Relaxed structures: LiAgB2

In LiAgB2 at 6 GPa, every Li atom was replaced by Na or Mg. Each began in the structure of LiAgB2, and the atoms and the lattice relaxed at 6 GPa within its symmetry.

LiAgB2 (P-6m2), at 6 GPa, relaxed in PBE+D4 (VASP):
{"group": "P-6m2", "cell": {"a": 3.973, "c": 3.109}, "sites": [["Ag", "1e", "2/3", "1/3", 0], ["B", "1c", "1/3", "2/3", 0], ["B", "1d", "1/3", "2/3", 0.5], ["Li", "1b", 0, 0, 0.5]]}

LiAgB2 (P-6m2), at 6 GPa, relaxed in r2SCAN (VASP):
{"group": "P-6m2", "cell": {"a": 4.037, "c": 3.113}, "sites": [["Ag", "1e", "2/3", "1/3", 0], ["B", "1c", "1/3", "2/3", 0], ["B", "1d", "1/3", "2/3", 0.5], ["Li", "1b", 0, 0, 0.5]]}

NaAgB2 (P-6m2), at 6 GPa, relaxed in PBE (GPAW):
{"group": "P-6m2", "cell": {"a": 4.297, "c": 3.152}, "sites": [["Ag", "1e", "2/3", "1/3", 0], ["B", "1c", "1/3", "2/3", 0], ["B", "1d", "1/3", "2/3", 0.5], ["Na", "1b", 0, 0, 0.5]]}

NaAgB2 (P-6m2), at 6 GPa, relaxed in PBE+D4 (VASP):
{"group": "P-6m2", "cell": {"a": 4.23, "c": 3.134}, "sites": [["Ag", "1e", "2/3", "1/3", 0], ["B", "1c", "1/3", "2/3", 0], ["B", "1d", "1/3", "2/3", 0.5], ["Na", "1b", 0, 0, 0.5]]}

MgAgB2 (P-6m2), at 6 GPa, relaxed in PBE (GPAW):
{"group": "P-6m2", "cell": {"a": 4.2, "c": 3.198}, "sites": [["Ag", "1e", "2/3", "1/3", 0], ["B", "1c", "1/3", "2/3", 0], ["B", "1d", "1/3", "2/3", 0.5], ["Mg", "1b", 0, 0, 0.5]]}

MgAgB2 (P-6m2), at 6 GPa, relaxed in PBE+D4 (VASP):
{"group": "P-6m2", "cell": {"a": 4.106, "c": 3.199}, "sites": [["Ag", "1e", "2/3", "1/3", 0], ["B", "1c", "1/3", "2/3", 0], ["B", "1d", "1/3", "2/3", 0.5], ["Mg", "1b", 0, 0, 0.5]]}

MgAgB2 (P-6m2), at 6 GPa, relaxed in r2SCAN (VASP):
{"group": "P-6m2", "cell": {"a": 4.173, "c": 3.191}, "sites": [["Ag", "1e", "2/3", "1/3", 0], ["B", "1c", "1/3", "2/3", 0], ["B", "1d", "1/3", "2/3", 0.5], ["Mg", "1b", 0, 0, 0.5]]}
